Computed properties of CdHgTeSe (Cm)

This crystal was modelled from MgHgSe2 (Cm) by replacing 50% of the Se by Te in an ordered pattern, then replacing Mg by Cd.

How was it computed?
We optimised the atoms and lattice with plane-wave r2SCAN in our DFT code, keeping the symmetry. For comparison we relaxed it with the hybrid HSE06 (our DFT code) and PBEsol (our DFT code).

Computing times, on virtual CPUs of a shared AMD EPYC server
Method | k-points | One run
r2SCAN (our DFT code) | 6×6×3 | 1.9 min on 1 CPU
PBEsol (our DFT code) | 6×6×3 | 70 s on 1 CPU
mBJ (VASP) | 6×6×3 | not given
mTASK (VASP) | 6×6×3 | not given
B1WC (VASP) | 3×3×2 | not given
HSE06 (our DFT code) | 4×4×2 | 85 s on 2 CPUs
One run is the wall time to compute the 8-atom cell from scratch, at fixed geometry with those k-points, plus any analysis of its bands, orbitals and charges, which differs between methods. Semilocal runs correct the energies, forces and stresses of HSE06 (our DFT code) for a coarse k-mesh, and a single run's time leaves them out.

Spin-orbit coupling is left out of the properties listed below, though the crystal holds Hg and Te. The HSE06 k-mesh is coarse, which can put its gap about 0.05 eV off.

Where are the atoms?
The crystal is monoclinic (Cm). Its primitive cell in JSON:
{"lattice_angstrom": [[7.4574, -2.2553, -0.0074], [7.4574, 2.2553, -0.0074], [-1.3796, 0.0, 7.6417]], "species": ["Cd", "Cd", "Te", "Te", "Se", "Se", "Hg", "Hg"], "fractional": [[0.9961, 0.9961, 0.0089], [0.2606, 0.2606, 0.7637], [0.0678, 0.0678, 0.6927], [0.3134, 0.3134, 0.4305], [0.5595, 0.5595, 0.1741], [0.815, 0.815, 0.9377], [0.507, 0.507, 0.4869], [0.7428, 0.7428, 0.2356]]}

What does the calculation predict?
Property | Method and value
Band gap (eV) | r2SCAN gives 0.14, HSE06 gives 0.54, PBEsol gives 0.00
Formation energy (eV/atom) | r2SCAN gives −0.440, HSE06 gives −0.488, PBEsol gives −0.321
Volume per atom (Å³) | r2SCAN gives 32.12, HSE06 gives 32.14, PBEsol gives 31.27
Bulk modulus (GPa) | PBEsol gives 46
Harmonic-mean electron mass (m_e) | HSE06 gives 0.049
Harmonic-mean hole mass (m_e) | HSE06 gives 0.13

The r2SCAN gap is so narrow that the bands may be crossed or inverted.

What is known of its stability?
At 0 K, r2SCAN finds no imaginary vibration at the zone centre.